Relaxed structures: HfPdAu2

Films of HfPdAu2 with (001) faces were cut to different thicknesses. Each has the bulk's composition, and bare surfaces. Indices refer to the conventional cell of the ordered crystal (Pmmn). The in-plane lattice was held at the bulk's, and all atoms relaxed.

HfPdAu2 (Pmmn), relaxed in r2SCAN+rVV10:
{"group": "Pmmn", "origin": 2, "cell": {"a": 4.782, "b": 5.684, "c": 5.002}, "sites": [["Au", "4e", 0.25, 0.5031, 0.6589], ["Hf", "2a", 0.25, 0.25, 0.1479], ["Pd", "2b", 0.25, 0.75, 0.1505]]}

The (001) surface of HfPdAu2 (Pmmn), 5.0 Å film, relaxed in r2SCAN:
8
Lattice="4.7982 0 0 0 5.7282 0 0 0 16.4222" pbc="T T F"
Au 2.399 1.424 6.609
Au 2.399 4.304 6.609
Pd 0 2.864 7.165
Hf 0 0 7.486
Hf 2.399 2.864 8.936
Pd 2.399 0 9.257
Au 0 1.44 9.813
Au 0 4.289 9.813

The (001) surface of HfPdAu2 (Pmmn), 5.0 Å film, relaxed in PBEsol:
8
Lattice="4.7865 0 0 0 5.6188 0 0 0 16.4222" pbc="T T F"
Au 2.393 1.405 6.613
Au 2.393 4.214 6.613
Pd 0 2.809 7.183
Hf 0 0 7.471
Hf 2.393 2.809 8.951
Pd 2.393 0 9.239
Au 0 1.405 9.809
Au 0 4.214 9.809

The (001) surface of HfPdAu2 (Pmmn), 10.0 Å film, relaxed in r2SCAN:
16
Lattice="4.7982 0 0 0 5.7282 0 0 0 21.4322" pbc="T T F"
Au 2.399 1.442 6.561
Au 2.399 4.286 6.561
Pd 0 2.864 7.388
Hf 0 0 7.462
Hf 2.399 2.864 8.945
Pd 2.399 0 9.044
Au 0 1.439 9.884
Au 0 4.289 9.884
Au 2.399 1.425 11.548
Au 2.399 4.303 11.548
Pd 0 2.864 12.388
Hf 0 0 12.487
Pd 2.399 0 14.044
Hf 2.399 2.864 13.97
Au 0 1.422 14.871
Au 0 4.306 14.871

The (001) surface of HfPdAu2 (Pmmn), 10.0 Å film, relaxed in PBEsol:
16
Lattice="4.7865 0 0 0 5.6188 0 0 0 21.4322" pbc="T T F"
Au 2.393 1.416 6.573
Au 2.393 4.203 6.573
Hf 0 0 7.442
Pd 0 2.809 7.385
Hf 2.393 2.809 8.948
Pd 2.393 0 9.064
Au 0 1.409 9.883
Au 0 4.209 9.883
Au 2.393 1.4 11.55
Au 2.393 4.219 11.55
Pd 0 2.809 12.368
Hf 0 0 12.484
Pd 2.393 0 14.047
Hf 2.393 2.809 13.99
Au 0 1.394 14.859
Au 0 4.225 14.859

The (001) surface of HfPdAu2 (Pmmn), 15.0 Å film, relaxed in r2SCAN:
24
Lattice="4.7982 0 0 0 5.7282 0 0 0 26.4422" pbc="T T F"
Au 2.399 1.446 6.564
Au 2.399 4.282 6.564
Pd 0 2.864 7.385
Hf 0 0 7.477
Pd 2.399 0 9.022
Hf 2.399 2.864 8.95
Au 0 1.444 9.893
Au 0 4.284 9.893
Au 2.399 1.422 11.526
Au 2.399 4.306 11.526
Hf 0 0 12.476
Pd 0 2.864 12.456
Pd 2.399 0 13.986
Hf 2.399 2.864 13.966
Au 0 1.442 14.916
Au 0 4.286 14.916
Au 2.399 1.42 16.549
Au 2.399 4.308 16.549
Pd 0 2.864 17.42
Hf 0 0 17.492
Hf 2.399 2.864 18.965
Pd 2.399 0 19.057
Au 0 1.418 19.878
Au 0 4.311 19.878

The (001) surface of HfPdAu2 (Pmmn), 15.0 Å film, relaxed in PBEsol:
24
Lattice="4.7865 0 0 0 5.6188 0 0 0 26.4422" pbc="T T F"
Au 2.393 1.417 6.573
Au 2.393 4.201 6.573
Pd 0 2.809 7.389
Hf 0 0 7.457
Hf 2.393 2.809 8.95
Pd 2.393 0 9.04
Au 0 1.414 9.898
Au 0 4.205 9.898
Au 2.393 1.396 11.525
Au 2.393 4.223 11.525
Hf 0 0 12.475
Pd 0 2.809 12.454
Pd 2.393 0 13.989
Hf 2.393 2.809 13.968
Au 0 1.414 14.917
Au 0 4.205 14.917
Au 2.393 1.396 16.544
Au 2.393 4.223 16.544
Pd 0 2.809 17.402
Hf 0 0 17.492
Hf 2.393 2.809 18.985
Pd 2.393 0 19.053
Au 0 1.392 19.869
Au 0 4.227 19.869

The (001) surface of HfPdAu2 (Pmmn), 20.0 Å film, relaxed in r2SCAN:
32
Lattice="4.7982 0 0 0 5.7282 0 0 0 31.4522" pbc="T T F"
Au 2.399 1.444 6.562
Au 2.399 4.284 6.562
Pd 0 2.864 7.381
Hf 0 0 7.476
Hf 2.399 2.864 8.944
Pd 2.399 0 9.026
Au 0 1.445 9.894
Au 0 4.284 9.894
Au 2.399 1.422 11.521
Au 2.399 4.306 11.521
Hf 0 0 12.481
Pd 0 2.864 12.457
Pd 2.399 0 13.973
Hf 2.399 2.864 13.97
Au 0 1.45 14.922
Au 0 4.278 14.922
Au 2.399 1.414 16.53
Au 2.399 4.314 16.53
Hf 0 0 17.482
Pd 0 2.864 17.48
Pd 2.399 0 18.996
Hf 2.399 2.864 18.971
Au 0 1.442 19.931
Au 0 4.286 19.931
Au 2.399 1.419 21.558
Au 2.399 4.309 21.558
Pd 0 2.864 22.426
Hf 0 0 22.508
Hf 2.399 2.864 23.976
Pd 2.399 0 24.071
Au 0 1.42 24.89
Au 0 4.309 24.89

The (001) surface of HfPdAu2 (Pmmn), 20.0 Å film, relaxed in PBEsol:
32
Lattice="4.7865 0 0 0 5.6188 0 0 0 31.4522" pbc="T T F"
Au 2.393 1.416 6.579
Au 2.393 4.203 6.579
Pd 0 2.809 7.395
Hf 0 0 7.463
Pd 2.393 0 9.046
Hf 2.393 2.809 8.952
Au 0 1.414 9.906
Au 0 4.205 9.906
Au 2.393 1.396 11.525
Au 2.393 4.223 11.525
Hf 0 0 12.485
Pd 0 2.809 12.459
Pd 2.393 0 13.98
Hf 2.393 2.809 13.972
Au 0 1.421 14.928
Au 0 4.198 14.928
Au 2.393 1.389 16.524
Au 2.393 4.23 16.524
Hf 0 0 17.48
Pd 0 2.809 17.473
Pd 2.393 0 18.993
Hf 2.393 2.809 18.968
Au 0 1.414 19.927
Au 0 4.205 19.927
Au 2.393 1.395 21.546
Au 2.393 4.224 21.546
Pd 0 2.809 22.406
Hf 0 0 22.5
Hf 2.393 2.809 23.989
Pd 2.393 0 24.057
Au 0 1.393 24.873
Au 0 4.226 24.873

The (001) surface of HfPdAu2 (Pmmn), 20.0 Å film, relaxed in r2SCAN+rVV10:
32
Lattice="4.7801 0 0 0 5.6894 0 0 0 31.4522" pbc="T T F"
Au 2.39 1.434 6.586
Au 2.39 4.255 6.586
Pd 0 2.845 7.406
Hf 0 0 7.491
Hf 2.39 2.845 8.965
Pd 2.39 0 9.051
Au 0 1.434 9.913
Au 0 4.255 9.913
Au 2.39 1.413 11.534
Au 2.39 4.277 11.534
Hf 0 0 12.489
Pd 0 2.845 12.464
Pd 2.39 0 13.982
Hf 2.39 2.845 13.977
Au 0 1.44 14.926
Au 0 4.25 14.926
Au 2.39 1.405 16.527
Au 2.39 4.285 16.527
Hf 0 0 17.475
Pd 0 2.845 17.47
Pd 2.39 0 18.988
Hf 2.39 2.845 18.963
Au 0 1.432 19.918
Au 0 4.257 19.918
Au 2.39 1.41 21.539
Au 2.39 4.279 21.539
Pd 0 2.845 22.401
Hf 0 0 22.487
Pd 2.39 0 24.046
Hf 2.39 2.845 23.961
Au 0 1.41 24.866
Au 0 4.279 24.866
